Relaxed structures: Mg2Si

Films of Mg2Si with (10-10) faces were cut to different thicknesses. Each has the bulk's composition, and bare surfaces. The in-plane lattice was held at the bulk's, and all atoms relaxed.

Mg2Si (P-62m), relaxed in r2SCAN:
{"group": "P-62m", "cell": {"a": 7.025, "c": 4.098}, "sites": [["Mg", "3f", 0, 0.5935, 0], ["Mg", "3g", 0, 0.2559, 0.5], ["Si", "1a", 0, 0, 0], ["Si", "2d", "1/3", "2/3", 0.5]]}

The (10-10) surface of Mg2Si (P-62m), 6.1 Å film, relaxed in r2SCAN:
9
Lattice="7.0237 0 0 0 4.0977 0 0 0 17.9391" pbc="T T F"
Mg 1.729 0 6.706
Si 0.077 2.049 7.049
Mg 4.503 2.049 7.308
Si 3.617 0 8.97
Mg 6.484 0 8.97
Mg 1.867 2.049 8.97
Mg 4.503 2.049 10.631
Si 0.077 2.049 10.89
Mg 1.729 0 11.233

The (10-10) surface of Mg2Si (P-62m), 6.1 Å film, relaxed in PBEsol:
9
Lattice="7.0368 0 0 0 4.056 0 0 0 17.9391" pbc="T T F"
Mg 1.757 0 6.699
Si 0.07 2.028 7.048
Mg 4.499 2.028 7.293
Si 3.623 0 8.97
Mg 6.484 0 8.97
Mg 1.868 2.028 8.97
Mg 4.499 2.028 10.646
Si 0.07 2.028 10.891
Mg 1.757 0 11.24

The (10-10) surface of Mg2Si (P-62m), 12.2 Å film, relaxed in r2SCAN:
18
Lattice="7.0237 0 0 0 4.0977 0 0 0 24.0145" pbc="T T F"
Mg 1.602 0 6.754
Si 0.045 2.049 7.018
Mg 4.515 2.049 7.322
Si 3.565 0 8.804
Mg 6.442 0 9.008
Mg 1.752 2.049 9.039
Mg 4.481 2.049 10.442
Si 0.043 2.049 11.084
Mg 2.138 0 11.473
Mg 5.65 0 12.541
Si 3.555 2.049 12.93
Mg 0.969 2.049 13.573
Mg 2.93 0 15.007
Mg 5.264 2.049 14.975
Si 0.053 0 15.211
Mg 1.003 2.049 16.693
Si 3.557 2.049 16.996
Mg 5.114 0 17.26

The (10-10) surface of Mg2Si (P-62m), 12.2 Å film, relaxed in PBEsol:
18
Lattice="7.0368 0 0 0 4.056 0 0 0 24.0145" pbc="T T F"
Mg 1.642 0 6.744
Si 0.04 2.028 7.019
Mg 4.511 2.028 7.295
Si 3.571 0 8.807
Mg 6.449 0 9.002
Mg 1.756 2.028 9.045
Mg 4.488 2.028 10.436
Si 0.04 2.028 11.086
Mg 2.131 0 11.47
Mg 5.65 0 12.544
Si 3.558 2.028 12.929
Mg 0.97 2.028 13.578
Mg 2.93 0 15.012
Mg 5.274 2.028 14.969
Si 0.053 0 15.208
Mg 0.992 2.028 16.72
Si 3.559 2.028 16.995
Mg 5.16 0 17.271

The (10-10) surface of Mg2Si (P-62m), 18.2 Å film, relaxed in r2SCAN:
27
Lattice="7.0237 0 0 0 4.0977 0 0 0 30.0899" pbc="T T F"
Mg 1.595 0 6.728
Si 0.039 2.049 6.989
Mg 4.514 2.049 7.331
Si 3.556 0 8.808
Mg 6.429 0 9.007
Mg 1.742 2.049 9.01
Mg 4.455 2.049 10.476
Si 0.027 2.049 11.036
Mg 2.114 0 11.473
Mg 5.625 0 12.581
Si 3.536 2.049 12.987
Mg 0.925 2.049 13.512
Si 0.02 0 15.045
Mg 2.886 0 15.045
Mg 5.241 2.049 15.045
Mg 0.925 2.049 16.578
Si 3.536 2.049 17.103
Mg 5.625 0 17.508
Mg 2.114 0 18.617
Si 0.027 2.049 19.054
Mg 4.455 2.049 19.614
Mg 6.429 0 21.083
Mg 1.742 2.049 21.08
Si 3.556 0 21.282
Mg 4.514 2.049 22.759
Si 0.039 2.049 23.101
Mg 1.595 0 23.362

The (10-10) surface of Mg2Si (P-62m), 18.2 Å film, relaxed in PBEsol:
27
Lattice="7.0368 0 0 0 4.056 0 0 0 30.0899" pbc="T T F"
Mg 1.633 0 6.712
Si 0.028 2.028 6.992
Mg 4.5 2.028 7.293
Si 3.557 0 8.812
Mg 6.429 0 8.99
Mg 1.744 2.028 9.011
Mg 4.463 2.028 10.464
Si 0.023 2.028 11.032
Mg 2.112 0 11.46
Mg 5.647 0 12.574
Si 3.549 2.028 12.984
Mg 0.934 2.028 13.505
Si 0.024 0 15.045
Mg 2.889 0 15.045
Mg 5.252 2.028 15.045
Mg 0.934 2.028 16.585
Si 3.549 2.028 17.106
Mg 5.647 0 17.516
Mg 2.112 0 18.63
Si 0.023 2.028 19.058
Mg 4.463 2.028 19.626
Mg 6.429 0 21.1
Mg 1.744 2.028 21.078
Si 3.557 0 21.278
Mg 4.5 2.028 22.797
Si 0.028 2.028 23.098
Mg 1.633 0 23.378
